Relaxed structures from a DFT study of interstitial Cr in SiC (F-43m)

They can include metastable forms and reference structures, such as a clean host or a free molecule. Learned potentials proposed many of the starting structures, and made any amorphous part.

A periodic cell (C36CrSi36, charge +5, atomic moments summing to 0.8 μB), relaxed in r2SCAN:
73
Lattice="0 -4.3567 8.7134 8.7134 0 4.3567 -4.3567 8.7134 0" pbc="T T T"
C 1.11 1.069 1.057
C -1.1 3.253 1.061
Si 0.011 2.159 2.141
Si 2.177 0.002 2.19
Si -2.172 4.337 2.165
Si 0.021 6.521 2.189
C 1.088 -1.099 3.247
C -1.069 1.054 3.216
C 3.269 1.071 3.252
C 1.083 3.24 3.251
C -1.1 5.424 3.257
C 3.237 5.406 3.272
C 1.094 7.607 3.258
Si 0.009 -0.024 4.326
Si 4.357 -0.016 4.338
Si 2.208 2.168 4.319
Si 4.35 4.327 4.349
Si 0.046 4.382 4.293
Si -2.169 6.548 4.325
Si 8.664 0.03 4.384
Si 6.531 2.135 4.356
Si 2.158 6.526 4.351
C 3.275 -1.108 5.426
C 1.122 1.056 5.404
C 5.445 1.064 5.429
C -1.114 3.244 5.435
C 3.263 3.252 5.421
C 1.084 5.42 5.445
C -3.28 5.456 5.404
C 3.279 7.592 5.423
C 5.422 5.411 5.459
Si 0.001 -2.198 6.524
Si 2.204 -0.035 6.512
Si 6.528 -0.029 6.494
Cr -2.175 2.148 6.55
Si 0.228 2.18 6.497
Si 4.345 2.155 6.487
Si 2.206 4.354 6.509
Si -2.154 4.559 6.496
Si 0.015 6.539 6.508
Si 4.344 6.526 6.548
C 1.088 -1.098 7.593
C 5.464 -1.103 7.608
C -1.104 1.082 7.591
C 3.273 1.08 7.607
C -3.246 3.235 7.598
C 1.114 3.275 7.623
C 5.425 3.261 7.576
C 3.27 5.425 7.609
C -1.07 5.464 7.627
Si 6.526 2.152 8.486
Si 4.311 -0.067 8.64
Si 2.178 -2.178 8.705
Si 6.526 -2.226 8.679
Si 0.049 -0.064 8.74
Si 2.18 2.152 8.693
Si 0.006 4.349 8.709
Si 4.353 4.346 8.684
Si -2.19 2.176 8.936
C 5.44 -3.285 9.782
C 3.271 -1.096 9.794
C 7.639 -1.136 9.758
C 1.081 1.082 9.781
C 5.466 1.087 9.783
C -1.07 3.272 9.825
C 3.242 3.273 9.769
Si 4.337 -2.224 10.869
Si 6.515 -0.248 10.856
Si 2.162 -0.033 10.869
Si 4.136 2.15 10.867
Si 2.151 4.353 10.883
C 7.628 -3.29 11.953
C 5.426 -1.141 11.982

A periodic cell (C72CrSi72, charge +4, atomic moments summing to 1.6 μB), relaxed in r2SCAN:
145
Lattice="-8.7134 -6.535 6.535 -8.7134 -6.535 -6.535 8.7134 -6.535 6.535" pbc="T T T"
Si -8.731 -8.712 -4.324
Si -6.539 -6.514 -4.323
C -9.808 -9.809 -3.258
C -5.446 -9.801 -3.266
C -7.624 -7.626 -3.265
C -5.444 -5.439 -3.26
Si -13.053 -10.86 -2.18
Si -10.892 -8.713 -2.178
Si -6.535 -8.713 -2.177
Si -8.709 -6.534 -2.178
Si -4.361 -6.534 -2.177
C -9.796 -11.972 -1.082
C -14.14 -11.948 -1.068
C -11.975 -9.794 -1.083
C -7.624 -9.801 -1.09
C -3.262 -9.808 -1.097
C -9.808 -7.618 -1.097
C -5.446 -7.626 -1.089
C -3.274 -5.454 -1.082
Si -13.057 -13.054 0.016
Si -0.048 -13.024 0.046
Si -10.896 -10.892 -0.003
Si -6.539 -10.912 -0.031
Si -2.183 -10.886 0.002
Si -8.731 -8.716 -0.03
Si -4.34 -8.712 -0.03
Si -6.532 -6.516 -0.03
Si -2.175 -6.535 -0.004
Si -0.014 -4.372 0.015
Si -4.357 -4.349 -0.007
Si -2.211 -2.176 0.017
C -9.796 -14.153 1.098
C -14.14 -14.138 1.124
C -11.978 -11.976 1.096
C -7.616 -11.979 1.092
C -3.264 -11.986 1.084
C 1.097 -11.985 1.087
C -9.801 -9.791 1.093
C -5.427 -9.823 1.058
C -1.082 -9.809 1.082
C -7.644 -7.604 1.058
C -3.269 -7.636 1.093
C 1.088 -7.631 1.097
C -1.092 -5.452 1.096
C -5.454 -5.449 1.092
C -3.274 -3.274 1.097
C 1.07 -3.288 1.123
C -1.088 -1.101 1.087
Si -6.54 -8.718 1.97
Si -8.761 -10.938 2.132
Si -4.31 -6.489 2.133
Si -13.053 -15.251 2.211
Si -10.896 -13.075 2.179
Si -6.539 -13.103 2.158
Si -2.182 -13.069 2.184
Si -13.076 -10.886 2.184
Si -4.343 -10.906 2.164
Si 0.001 -10.885 2.187
Si -10.924 -8.715 2.163
Si -2.144 -8.71 2.161
Si 2.178 -8.714 2.188
Si 0.007 -6.54 2.184
Si -2.174 -4.352 2.178
Si 2.182 -4.377 2.211
C -5.427 -12.014 3.247
C -3.233 -9.823 3.248
C -9.834 -7.603 3.249
C -9.808 -16.329 3.262
C -5.446 -16.335 3.269
C -11.975 -14.154 3.277
C -7.624 -14.161 3.269
C -3.261 -14.168 3.263
C -9.8 -11.979 3.28
C -1.082 -11.989 3.262
C -11.982 -9.801 3.27
C -7.63 -9.803 3.264
C 1.09 -9.804 3.268
C -5.443 -7.621 3.266
C -1.088 -7.626 3.27
C 3.267 -7.623 3.268
C 1.087 -5.453 3.275
C -3.269 -5.448 3.28
Si -8.73 -17.396 4.358
Si -10.892 -15.249 4.358
Si -6.535 -15.248 4.358
Si -8.731 -13.102 4.355
Si -4.34 -13.101 4.359
Si -6.537 -11.105 4.355
Si -10.924 -10.909 4.355
Si -2.145 -10.909 4.361
Si 2.179 -10.884 4.358
Si -8.922 -8.717 4.355
Cr -6.53 -8.716 4.363
Si -4.142 -8.711 4.354
Si 0.009 -8.714 4.358
Si 4.348 -8.713 4.357
Si -2.146 -6.517 4.354
Si 2.178 -6.543 4.357
Si -6.532 -6.324 4.356
Si 0.004 -4.358 4.358
Si 4.352 -4.358 4.357
C -7.624 -16.336 5.445
C -5.445 -14.161 5.445
C -3.269 -11.978 5.434
C 1.088 -11.974 5.441
C -5.441 -9.808 5.447
C -1.088 -9.801 5.446
C 3.267 -9.803 5.447
C -7.628 -7.623 5.45
C 1.09 -7.623 5.447
C 5.445 -7.625 5.445
C 3.269 -5.452 5.44
C -9.808 -14.168 5.453
C -7.643 -12.014 5.467
C -9.834 -9.823 5.467
C -3.235 -7.603 5.467
Si -8.709 -15.249 6.537
Si -4.36 -15.248 6.538
Si -2.174 -13.075 6.537
Si 0.007 -10.887 6.531
Si 2.178 -8.713 6.527
Si 0 -6.542 6.528
Si 4.35 -6.539 6.531
Si -6.539 -17.394 6.556
Si -6.531 -13.103 6.556
Si -4.309 -10.938 6.583
Si -2.146 -8.715 6.553
Si -6.54 -8.708 6.751
C -5.444 -16.331 7.632
C -3.274 -14.153 7.617
C -5.454 -11.978 7.623
C -1.092 -11.975 7.62
C -3.269 -9.79 7.623
C 1.088 -9.795 7.618
C 3.269 -7.631 7.618
Si -4.358 -13.077 8.722
Si -0.013 -13.056 8.7
Si -2.174 -10.893 8.719
Si 2.183 -10.859 8.694
Si 0.004 -8.713 8.712
Si 4.353 -8.714 8.712
C -3.274 -11.972 9.797
C 1.071 -11.949 9.783
Si -2.211 -13.053 10.895
C -1.087 -11.983 11.97

A periodic cell (C72CrSi72, charge +2, atomic moments summing to 2.8 μB), relaxed in r2SCAN:
145
Lattice="-8.7134 -6.535 6.535 -8.7134 -6.535 -6.535 8.7134 -6.535 6.535" pbc="T T T"
C -9.81 -7.628 -5.439
Si -8.727 -8.71 -4.335
Si -6.535 -6.519 -4.332
C -9.807 -9.804 -3.26
C -5.447 -9.804 -3.264
C -7.624 -7.624 -3.265
C -5.444 -5.438 -3.259
Si -13.055 -10.867 -2.182
Si -10.892 -8.711 -2.178
Si -6.535 -8.713 -2.178
Si -8.71 -6.533 -2.178
Si -4.359 -6.534 -2.176
C -9.8 -11.975 -1.087
C -14.138 -11.942 -1.07
C -11.977 -9.793 -1.087
C -7.624 -9.802 -1.091
C -3.266 -9.805 -1.093
C -9.804 -7.621 -1.095
C -5.447 -7.623 -1.089
C -3.272 -5.451 -1.085
Si -13.061 -13.06 0.011
Si -0.033 -13.036 0.038
Si -10.898 -10.892 -0.006
Si -6.539 -10.906 -0.021
Si -2.183 -10.886 0.003
Si -8.727 -8.716 -0.021
Si -4.345 -8.71 -0.019
Si 0.003 -8.715 0.003
Si -6.533 -6.518 -0.019
Si -2.173 -6.535 -0.004
Si -0.006 -4.363 0.011
Si -4.357 -4.35 -0.005
Si -2.2 -2.172 0.015
C -9.8 -14.157 1.095
C -14.135 -14.139 1.13
C -11.979 -11.977 1.094
C -7.622 -11.991 1.079
C -3.269 -11.981 1.089
C 1.095 -11.974 1.098
C -9.809 -9.799 1.083
C -5.433 -9.817 1.064
C -1.085 -9.805 1.086
C -7.641 -7.607 1.062
C -3.261 -7.628 1.082
C 1.088 -7.63 1.097
C -5.448 -5.44 1.084
C -1.09 -5.448 1.092
C -3.272 -3.268 1.094
C 1.071 -3.288 1.124
Si -6.548 -8.72 2.019
Si -8.749 -10.935 2.134
Si -4.325 -6.507 2.145
Si -13.053 -15.252 2.204
Si -8.712 -15.246 2.179
Si -10.897 -13.076 2.179
Si -6.539 -13.09 2.164
Si -2.184 -13.067 2.185
Si -13.073 -10.888 2.183
Si -4.351 -10.897 2.174
Si 0.001 -10.885 2.186
Si -10.915 -8.716 2.163
Si -2.16 -8.711 2.166
Si 2.178 -8.713 2.187
Si 0.002 -6.538 2.182
Si -2.175 -4.351 2.177
Si 2.18 -4.375 2.201
C -7.672 -9.853 3.22
C -3.239 -9.822 3.25
C -9.805 -16.33 3.268
C -5.447 -16.333 3.267
C -11.976 -14.157 3.279
C -7.624 -14.16 3.268
C -3.266 -14.163 3.266
C -9.807 -11.987 3.272
C -5.433 -12.005 3.254
C -1.085 -11.985 3.266
C -11.981 -9.802 3.269
C 1.089 -9.801 3.271
C -9.833 -7.604 3.253
C -5.391 -7.582 3.252
C -1.09 -7.624 3.269
C 3.267 -7.625 3.271
C 1.086 -5.453 3.275
C -3.264 -5.44 3.271
Si -8.893 -8.754 4.315
Si -6.528 -6.357 4.347
Si -8.727 -17.406 4.361
Si -10.89 -15.248 4.36
Si -6.536 -15.248 4.358
Si -8.725 -13.091 4.356
Si -4.345 -13.088 4.362
Si -6.546 -11.05 4.353
Si -10.915 -10.908 4.353
Si -2.16 -10.906 4.361
Si 2.179 -10.884 4.359
Cr -6.58 -8.706 4.357
Si -4.198 -8.717 4.357
Si 0.002 -8.714 4.357
Si 4.353 -8.712 4.358
Si -2.161 -6.521 4.354
Si 2.177 -6.542 4.358
Si 0.001 -4.358 4.358
Si 4.354 -4.358 4.357
C -9.808 -18.51 5.445
C -7.623 -16.336 5.448
C -9.803 -14.165 5.45
C -5.446 -14.16 5.447
C -3.262 -11.988 5.444
C 1.088 -11.974 5.442
C -1.091 -9.802 5.447
C 3.268 -9.799 5.446
C 1.088 -7.626 5.444
C 5.444 -7.622 5.448
C 3.268 -5.451 5.441
C -7.64 -12.008 5.466
C -9.834 -9.819 5.465
C -5.394 -9.818 5.496
C -7.614 -7.565 5.52
C -3.239 -7.606 5.464
Si -4.359 -15.247 6.537
Si -2.173 -13.074 6.537
Si 0.002 -10.888 6.534
Si -2.162 -8.716 6.55
Si 2.177 -8.712 6.529
Si -0.002 -6.544 6.527
Si 4.352 -6.535 6.534
Si -6.536 -17.404 6.553
Si -6.531 -13.091 6.553
Si -4.326 -10.923 6.567
Si -6.527 -8.72 6.715
C -5.444 -16.33 7.633
C -3.272 -14.156 7.62
C -5.448 -11.988 7.632
C -1.089 -11.979 7.624
C -3.262 -9.8 7.632
C 1.087 -9.794 7.619
C 3.268 -7.628 7.619
Si -4.357 -13.076 8.721
Si -0.006 -13.06 8.707
Si -2.174 -10.892 8.72
Si 2.182 -10.868 8.696
Si 4.354 -8.712 8.712
C -3.271 -11.976 9.802
C 1.07 -11.947 9.782
Si -2.2 -13.054 10.899

A periodic cell (C72CrSi72, charge +1, atomic moments summing to 3.3 μB), relaxed in r2SCAN:
145
Lattice="-8.7134 -6.535 6.535 -8.7134 -6.535 -6.535 8.7134 -6.535 6.535" pbc="T T T"
C -9.811 -7.62 -5.435
Si -8.727 -8.706 -4.338
Si -6.541 -6.517 -4.338
C -9.804 -9.801 -3.262
C -5.446 -9.804 -3.264
C -7.624 -7.621 -3.264
C -5.447 -5.437 -3.263
Si -13.056 -10.872 -2.186
Si -4.358 -10.892 -2.176
Si -10.892 -8.713 -2.178
Si -6.536 -8.713 -2.178
Si -8.713 -6.534 -2.176
Si -4.359 -6.533 -2.182
C -14.142 -11.945 -1.071
C -11.98 -9.797 -1.09
C -7.624 -9.804 -1.092
C -3.266 -9.8 -1.095
C -9.804 -7.625 -1.094
C -5.447 -7.621 -1.093
C -3.273 -5.449 -1.092
Si -13.068 -13.066 0.003
Si -0.029 -13.037 0.031
Si -10.898 -10.895 -0.009
Si -6.54 -10.909 -0.019
Si -2.185 -10.882 0.003
Si -8.727 -8.72 -0.018
Si -4.344 -8.706 -0.019
Si 0.001 -8.709 0
Si -6.531 -6.518 -0.019
Si -2.173 -6.53 -0.009
Si -0.002 -4.359 0.002
Si -4.354 -4.347 -0.009
Si -2.194 -2.171 0.015
C -14.143 -14.141 1.123
C -11.983 -11.981 1.088
C -7.626 -11.993 1.077
C -3.269 -11.979 1.09
C 1.088 -11.967 1.1
C -9.813 -9.806 1.078
C -5.428 -9.82 1.054
C -1.085 -9.799 1.085
C -7.641 -7.606 1.054
C -3.259 -7.62 1.077
C 1.089 -7.628 1.096
C -5.445 -5.433 1.076
C -1.087 -5.444 1.087
C -3.272 -3.264 1.092
C 1.072 -3.285 1.124
Si -6.534 -8.713 2.027
Si -8.743 -10.923 2.147
Si -4.328 -6.503 2.146
Si -13.057 -15.255 2.196
Si -4.358 -15.246 2.177
Si -10.898 -13.079 2.173
Si -6.54 -13.089 2.161
Si -2.185 -13.066 2.187
Si -13.073 -10.891 2.177
Si -4.355 -10.894 2.176
Si -0.004 -10.882 2.186
Si -10.908 -8.72 2.163
Si -2.163 -8.705 2.163
Si 2.178 -8.711 2.186
Si 0.002 -6.533 2.178
Si 2.183 -4.373 2.197
Si -2.172 -4.347 2.175
C -5.428 -12.016 3.249
C -7.679 -9.858 3.21
C -3.235 -9.819 3.25
C -9.836 -7.606 3.249
C -5.391 -7.568 3.212
C -9.804 -16.331 3.268
C -11.98 -14.159 3.272
C -7.624 -14.162 3.265
C -3.266 -14.164 3.269
C -9.813 -11.992 3.264
C -1.085 -11.984 3.27
C -11.983 -9.804 3.265
C 1.087 -9.797 3.27
C -1.088 -7.621 3.264
C 3.27 -7.627 3.271
C 1.09 -5.453 3.273
C -3.258 -5.434 3.264
Si -8.727 -13.088 4.349
Si -10.908 -10.906 4.349
Si -2.162 -6.519 4.349
Si -8.727 -17.407 4.363
Si -10.892 -15.247 4.356
Si -6.535 -15.248 4.356
Si -4.343 -13.088 4.363
Si -6.535 -11.043 4.356
Si -2.163 -10.906 4.364
Si 2.177 -10.882 4.356
Si -8.863 -8.713 4.357
Cr -6.535 -8.714 4.356
Si -4.207 -8.712 4.357
Si -0.002 -8.713 4.356
Si 4.358 -8.712 4.356
Si 2.178 -6.543 4.357
Si -6.535 -6.384 4.357
Si 0.002 -4.357 4.354
C -9.812 -18.503 5.449
C -7.625 -16.333 5.447
C -9.805 -14.163 5.444
C -5.447 -14.162 5.448
C -3.258 -11.993 5.45
C 1.09 -11.973 5.439
C -1.088 -9.804 5.447
C 3.269 -9.799 5.441
C 1.088 -7.628 5.441
C 5.445 -7.621 5.448
C 3.267 -5.453 5.44
C -1.084 -5.442 5.443
C -7.642 -12.015 5.463
C -5.391 -9.857 5.501
C -9.836 -9.82 5.463
C -7.68 -7.569 5.501
C -3.234 -7.606 5.464
Si -4.359 -15.25 6.535
Si -2.172 -13.078 6.539
Si 0.002 -10.892 6.534
Si -2.163 -8.72 6.549
Si 2.179 -8.713 6.526
Si -0.002 -6.544 6.526
Si 4.355 -6.534 6.535
Si -6.54 -17.406 6.551
Si -6.53 -13.087 6.551
Si -4.328 -10.922 6.566
Si -6.536 -8.713 6.685
C -5.447 -16.33 7.631
C -3.272 -14.161 7.621
C -5.444 -11.992 7.636
C -1.087 -11.982 7.626
C -3.258 -9.805 7.635
C 1.089 -9.797 7.616
C -1.085 -7.626 7.627
C 3.267 -7.63 7.616
Si -4.354 -13.077 8.722
Si -0.002 -13.067 8.71
Si -2.172 -10.894 8.722
Si 2.183 -10.873 8.696
Si 0.002 -8.715 8.711
C -3.272 -11.976 9.805
C 1.072 -11.946 9.785
C 3.267 -9.799 9.8
Si -2.194 -13.054 10.898

A periodic cell (C72CrSi72, charge +3, atomic moments summing to 2.2 μB), relaxed in r2SCAN:
145
Lattice="-8.7134 -6.535 6.535 -8.7134 -6.535 -6.535 8.7134 -6.535 6.535" pbc="T T T"
Si -8.729 -8.71 -4.331
Si -6.538 -6.517 -4.33
C -9.808 -9.806 -3.261
C -5.446 -9.802 -3.266
C -7.624 -7.624 -3.266
C -5.444 -5.438 -3.262
Si -13.052 -10.863 -2.184
Si -10.893 -8.711 -2.18
Si -6.535 -8.713 -2.178
Si -8.709 -6.533 -2.179
Si -4.36 -6.533 -2.178
C -9.798 -11.974 -1.087
C -14.135 -11.938 -1.065
C -11.975 -9.793 -1.087
C -7.625 -9.802 -1.092
C -3.262 -9.807 -1.096
C -9.807 -7.619 -1.098
C -5.446 -7.624 -1.091
C -3.272 -5.452 -1.086
Si -13.058 -13.055 0.013
Si -0.041 -13.044 0.043
Si -10.895 -10.891 -0.006
Si -6.539 -10.909 -0.028
Si -2.18 -10.887 0.001
Si -8.73 -8.715 -0.027
Si -4.341 -8.71 -0.027
Si -6.532 -6.518 -0.025
Si -2.172 -6.534 -0.007
Si -4.357 -4.351 -0.006
Si -0.008 -4.364 0.01
Si -2.205 -2.174 0.015
C -9.797 -14.155 1.095
C -14.139 -14.136 1.124
C -11.977 -11.974 1.094
C -7.62 -11.985 1.083
C -3.266 -11.982 1.087
C 1.094 -11.982 1.089
C -9.804 -9.795 1.088
C -5.428 -9.82 1.058
C -1.082 -9.806 1.083
C -7.644 -7.604 1.057
C -3.259 -7.634 1.08
C 1.088 -7.628 1.094
C -5.45 -5.447 1.088
C -1.09 -5.447 1.091
C -3.274 -3.27 1.095
C 1.071 -3.283 1.119
C -1.097 -1.098 1.097
Si -6.561 -8.737 1.985
Si -8.75 -10.934 2.136
Si -4.315 -6.511 2.134
Si -13.053 -15.25 2.206
Si -8.709 -15.246 2.177
Si -10.895 -13.075 2.178
Si -6.538 -13.091 2.161
Si -2.184 -13.068 2.185
Si -13.074 -10.886 2.182
Si -4.347 -10.899 2.168
Si 0.002 -10.885 2.184
Si -10.917 -8.714 2.162
Si -2.151 -8.709 2.162
Si 2.178 -8.711 2.186
Si 0.004 -6.537 2.18
Si -2.176 -4.352 2.175
Si 2.181 -4.374 2.205
C -7.661 -9.809 3.231
C -3.237 -9.818 3.248
C -9.834 -7.6 3.25
C -5.434 -7.596 3.247
C -9.807 -16.328 3.264
C -5.446 -16.333 3.266
C -11.976 -14.154 3.276
C -7.622 -14.158 3.267
C -3.266 -14.162 3.265
C -9.803 -11.982 3.273
C -5.433 -11.999 3.252
C -1.083 -11.986 3.264
C -11.981 -9.8 3.268
C 1.09 -9.802 3.268
C -1.088 -7.623 3.267
C 3.267 -7.624 3.269
C 1.087 -5.451 3.273
C -3.268 -5.447 3.271
Si -8.908 -8.742 4.326
Si -8.73 -17.399 4.36
Si -10.89 -15.246 4.358
Si -6.535 -15.247 4.356
Si -8.724 -13.092 4.353
Si -4.346 -13.09 4.359
Si -6.536 -11.055 4.356
Si -10.918 -10.908 4.352
Si -2.152 -10.907 4.36
Si 2.179 -10.883 4.357
Cr -6.539 -8.689 4.359
Si -4.168 -8.738 4.382
Si 0.006 -8.713 4.355
Si 4.351 -8.712 4.357
Si -2.154 -6.519 4.351
Si 2.178 -6.541 4.356
Si -6.529 -6.319 4.35
Si 0.002 -4.357 4.356
Si 4.354 -4.357 4.356
C -7.624 -16.334 5.446
C -9.803 -14.163 5.448
C -5.446 -14.158 5.445
C -3.265 -11.983 5.439
C 1.088 -11.973 5.44
C -1.089 -9.8 5.445
C 3.268 -9.801 5.446
C 1.089 -7.624 5.444
C 5.444 -7.622 5.446
C 3.269 -5.451 5.439
C -7.637 -12.001 5.461
C -9.834 -9.82 5.466
C -5.411 -9.809 5.484
C -7.636 -7.597 5.466
C -3.237 -7.602 5.463
Si -8.709 -15.247 6.536
Si -4.361 -15.246 6.535
Si -2.174 -13.075 6.535
Si 0.005 -10.886 6.531
Si 2.179 -8.71 6.527
Si 0 -6.542 6.526
Si 4.353 -6.535 6.532
Si -6.539 -17.398 6.555
Si -6.531 -13.092 6.551
Si -4.318 -10.934 6.574
Si -2.154 -8.714 6.55
Si -6.503 -8.739 6.73
C -5.444 -16.329 7.632
C -3.273 -14.155 7.618
C -5.45 -11.983 7.628
C -1.092 -11.975 7.619
C -3.266 -9.795 7.625
C 1.088 -9.793 7.616
C 3.269 -7.626 7.618
Si -4.357 -13.077 8.721
Si -0.012 -13.055 8.7
Si -2.174 -10.891 8.719
Si 2.184 -10.862 8.692
Si 4.354 -8.711 8.712
C -3.272 -11.973 9.799
C 1.067 -11.938 9.777
Si -2.204 -13.053 10.897
C -1.087 -11.982 11.976

A periodic cell (C36CrSi36, charge +4, net moment 2 μB), relaxed in HSE06:
73
Lattice="0 -4.3567 8.7134 8.7134 0 4.3567 -4.3567 8.7134 0" pbc="T T T"
C 1.104 1.069 1.053
C -1.098 3.251 1.058
Si 0.013 2.162 2.134
Si 2.174 0.003 2.183
Si -2.168 4.339 2.159
Si 2.155 4.328 2.159
Si 0.015 6.518 2.189
C 1.09 -1.1 3.246
C -1.065 1.052 3.211
C 3.269 1.069 3.25
C 1.079 3.236 3.252
C -1.099 5.422 3.258
C 3.23 5.408 3.272
C 1.092 7.607 3.257
Si 0.011 -0.023 4.33
Si 4.358 -0.017 4.338
Si 2.205 2.165 4.32
Si 4.349 4.331 4.343
Si 0.035 4.371 4.303
Si -2.168 6.547 4.327
Si 8.676 0.014 4.371
Si 6.533 2.133 4.352
Si 2.153 6.521 4.354
C 3.277 -1.107 5.428
C 1.129 1.052 5.406
C 5.447 1.061 5.429
C -1.102 3.246 5.438
C 3.266 3.25 5.42
C 1.078 5.417 5.445
C -3.278 5.459 5.405
C 3.276 7.591 5.42
C 5.424 5.413 5.457
Si 0 -2.195 6.523
Si 2.208 -0.032 6.517
Si 6.532 -0.034 6.494
Cr -2.165 2.151 6.528
Si 0.224 2.168 6.506
Si 4.346 2.152 6.488
Si 2.205 4.352 6.509
Si -2.168 4.555 6.516
Si 0.018 6.541 6.511
Si 4.345 6.526 6.544
C 1.086 -1.095 7.595
C 5.463 -1.1 7.612
C -1.099 1.071 7.593
C 3.278 1.079 7.611
C -3.253 3.246 7.595
C 1.12 3.274 7.622
C 5.425 3.263 7.574
C 3.273 5.423 7.607
C -1.069 5.474 7.628
Si 6.525 2.145 8.481
Si 2.177 -2.169 8.708
Si 6.529 -2.224 8.678
Si 0.036 -0.051 8.731
Si 4.323 -0.057 8.658
Si 2.181 2.154 8.696
Si 0.003 4.349 8.703
Si 4.353 4.344 8.69
Si -2.189 2.179 8.917
C 5.438 -3.284 9.78
C 3.269 -1.094 9.798
C 7.638 -1.137 9.758
C 1.079 1.081 9.782
C 5.449 1.085 9.789
C -1.069 3.271 9.823
C 3.237 3.273 9.773
Si 4.337 -2.221 10.868
Si 6.526 -0.238 10.867
Si 4.146 2.155 10.873
Si 2.15 4.354 10.882
C 7.63 -3.292 11.953
C 5.424 -1.145 11.98

A periodic cell (C36CrSi36, charge +3, net moment 3 μB), relaxed in HSE06:
73
Lattice="0 -4.3567 8.7134 8.7134 0 4.3567 -4.3567 8.7134 0" pbc="T T T"
C 1.099 1.069 1.061
C -1.093 3.247 1.068
Si 0.01 2.159 2.143
Si 2.176 0 2.178
Si -2.17 4.337 2.163
Si 0.022 6.518 2.183
C 1.089 -1.099 3.245
C -1.072 1.051 3.216
C 3.271 1.07 3.25
C 1.089 3.235 3.24
C -1.091 5.424 3.251
C 3.233 5.408 3.267
C 1.096 7.608 3.257
Si 0.007 -0.02 4.332
Si 4.358 -0.017 4.337
Si 2.199 2.163 4.321
Si 4.351 4.335 4.344
Si 0.041 4.357 4.3
Si -2.17 6.542 4.32
Si 8.674 0.002 4.379
Si 6.534 2.142 4.354
Si 2.162 6.521 4.351
C 3.277 -1.113 5.424
C 1.123 1.052 5.409
C 5.443 1.065 5.43
C -1.073 3.272 5.414
C 3.263 3.252 5.419
C 1.085 5.42 5.436
C -3.283 5.468 5.403
C 3.264 7.592 5.431
C 5.428 5.417 5.455
Si -0.004 -2.192 6.526
Si 2.202 -0.037 6.514
Si 6.527 -0.034 6.499
Si 0.195 2.136 6.539
Cr -2.182 2.19 6.518
Si 4.34 2.155 6.491
Si 2.2 4.352 6.51
Si -2.17 4.548 6.512
Si 0.02 6.534 6.509
Si 4.347 6.526 6.538
C 1.093 -1.107 7.601
C 5.457 -1.105 7.607
C -1.062 1.072 7.631
C 3.27 1.072 7.607
C -3.28 3.275 7.62
C 1.119 3.273 7.618
C 5.422 3.263 7.574
C 3.27 5.428 7.608
C -1.065 5.471 7.627
Si 6.505 2.13 8.499
Si 2.178 -2.181 8.71
Si 6.529 -2.213 8.685
Si 0.03 -0.052 8.722
Si 4.328 -0.055 8.663
Si 2.18 2.155 8.694
Si 0.006 4.347 8.702
Si 4.352 4.347 8.69
Si -2.146 2.14 8.893
C 5.44 -3.281 9.783
C 3.267 -1.102 9.792
C 7.633 -1.124 9.768
C 1.087 1.073 9.781
C 5.416 1.069 9.762
C -1.068 3.271 9.822
C 3.236 3.274 9.771
Si 4.16 2.136 10.849
Si 4.343 -2.213 10.87
Si 6.529 -0.189 10.874
Si 2.163 -0.034 10.869
Si 2.156 4.355 10.881
C 7.626 -3.289 11.96
C 5.431 -1.132 11.979

A periodic cell (C36CrSi36, charge +2, net moment 4 μB), relaxed in HSE06:
73
Lattice="0 -4.3567 8.7134 8.7134 0 4.3567 -4.3567 8.7134 0" pbc="T T T"
C 1.092 1.081 1.073
C -1.095 3.252 1.078
Si 2.171 0.01 2.184
Si 0.005 2.17 2.155
Si -2.172 4.347 2.165
Si 2.155 4.334 2.164
Si 0.008 6.529 2.187
C -1.08 1.06 3.226
C 1.081 -1.091 3.251
C 3.262 1.082 3.261
C 1.08 3.252 3.251
C -1.097 5.438 3.255
C 3.225 5.421 3.277
C 1.087 7.617 3.265
Si -0.001 -0.01 4.342
Si 4.35 -0.009 4.346
Si 2.184 2.175 4.332
Si 4.346 4.346 4.348
Si 0.022 4.369 4.321
Si -2.178 6.547 4.329
Si 8.676 0.017 4.376
Si 6.528 2.154 4.361
Si 2.155 6.535 4.361
C 3.265 -1.101 5.431
C 1.115 1.059 5.414
C 5.436 1.074 5.437
C -1.043 3.292 5.426
C 3.259 3.26 5.428
C 1.081 5.436 5.443
C -3.29 5.466 5.409
C 3.259 7.607 5.437
C 5.418 5.421 5.464
Si -0.006 -2.185 6.533
Si 2.184 -0.025 6.522
Si 6.521 -0.022 6.509
Cr -2.234 2.175 6.524
Si 0.159 2.166 6.52
Si 4.337 2.163 6.505
Si 2.187 4.357 6.517
Si -2.174 4.528 6.516
Si 0.008 6.541 6.515
Si 4.339 6.533 6.542
C 1.087 -1.104 7.613
C 5.447 -1.1 7.608
C -1.045 1.069 7.647
C 3.258 1.08 7.608
C 1.109 3.28 7.628
C 5.422 3.271 7.585
C 3.26 5.434 7.614
C -1.071 5.478 7.631
C -3.26 3.319 7.675
Si 6.515 2.155 8.537
Si 2.174 -2.175 8.716
Si 6.523 -2.202 8.691
Si 0.019 -0.032 8.723
Si 4.32 -0.047 8.665
Si 2.167 2.161 8.699
Si -0.003 4.356 8.709
Si 4.348 4.351 8.697
Si -2.177 2.169 8.882
C 5.397 1.034 9.749
C 5.436 -3.271 9.79
C 3.26 -1.094 9.8
C 7.628 -1.121 9.775
C 1.082 1.083 9.795
C -1.073 3.281 9.832
C 3.229 3.282 9.78
Si 4.164 2.13 10.842
Si 4.336 -2.203 10.878
Si 6.515 -0.172 10.876
Si 2.15 4.364 10.892
C 7.614 -3.274 11.968
C 5.422 -1.128 11.99
